Relaxed structures: Ge2SbGaTe5

One point defect at a time was put into Ge2SbGaTe5: Te vacancy (next to 6 Ge); Te vacancy (next to 3 Ga and 3 Ge). The perfect cell has 36 atoms. Its lattice was held, and the atoms relaxed.

A neutral Te vacancy (next to 6 Ge) in Ge2SbGaTe5 (P3m1), 36-atom cell, relaxed in rev-vdW-DF2 (VASP):
{"group": "P3m1", "cell": {"a": 8.39, "c": 16.769}, "sites": [["Ga", "1a", 0, 0, 0.6734], ["Ga", "3d", 0.5056, 0.0113, 0.6718], ["Ge", "1b", "1/3", "2/3", 0.0945], ["Ge", "1c", "2/3", "1/3", 0.8855], ["Ge", "3d", 0.167, 0.3339, 0.8901], ["Ge", "3d", 0.3373, 0.1687, 0.0994], ["Sb", "1a", 0, 0, 0.3195], ["Sb", "3d", 0.005, 0.5025, 0.328], ["Te", "1b", "1/3", "2/3", 0.4338], ["Te", "1b", "1/3", "2/3", 0.8033], ["Te", "1c", "2/3", "1/3", 0.1904], ["Te", "1c", "2/3", "1/3", 0.5853], ["Te", "3d", 0.1676, 0.3352, 0.5939], ["Te", "3d", 0.168, 0.336, 0.2029], ["Te", "3d", 0.3289, 0.1645, 0.4305], ["Te", "3d", 0.3337, 0.1668, 0.7915], ["Te", "3d", 0.5009, 0.0018, 0.9981]]}

A neutral Te vacancy (next to 3 Ga and 3 Ge) in Ge2SbGaTe5 (P3m1), 36-atom cell, relaxed in rev-vdW-DF2 (VASP):
{"group": "P3m1", "cell": {"a": 8.39, "c": 16.769}, "sites": [["Ga", "1a", 0, 0, 0.674], ["Ga", "3d", 0.5088, 0.0177, 0.6729], ["Ge", "1b", "1/3", "2/3", 0.0929], ["Ge", "1c", "2/3", "1/3", 0.8858], ["Ge", "3d", 0.1604, 0.3208, 0.8924], ["Ge", "3d", 0.3463, 0.1731, 0.1043], ["Sb", "1a", 0, 0, 0.3191], ["Sb", "3d", 0.0061, 0.503, 0.3286], ["Te", "1a", 0, 0, 0.9868], ["Te", "1b", "1/3", "2/3", 0.4357], ["Te", "1c", "2/3", "1/3", 0.2035], ["Te", "1c", "2/3", "1/3", 0.5845], ["Te", "3d", 0.1679, 0.3358, 0.1997], ["Te", "3d", 0.1697, 0.3395, 0.5959], ["Te", "3d", 0.3265, 0.1633, 0.4297], ["Te", "3d", 0.3362, 0.1681, 0.7902], ["Te", "3d", 0.5008, 0.0016, 0.9954]]}
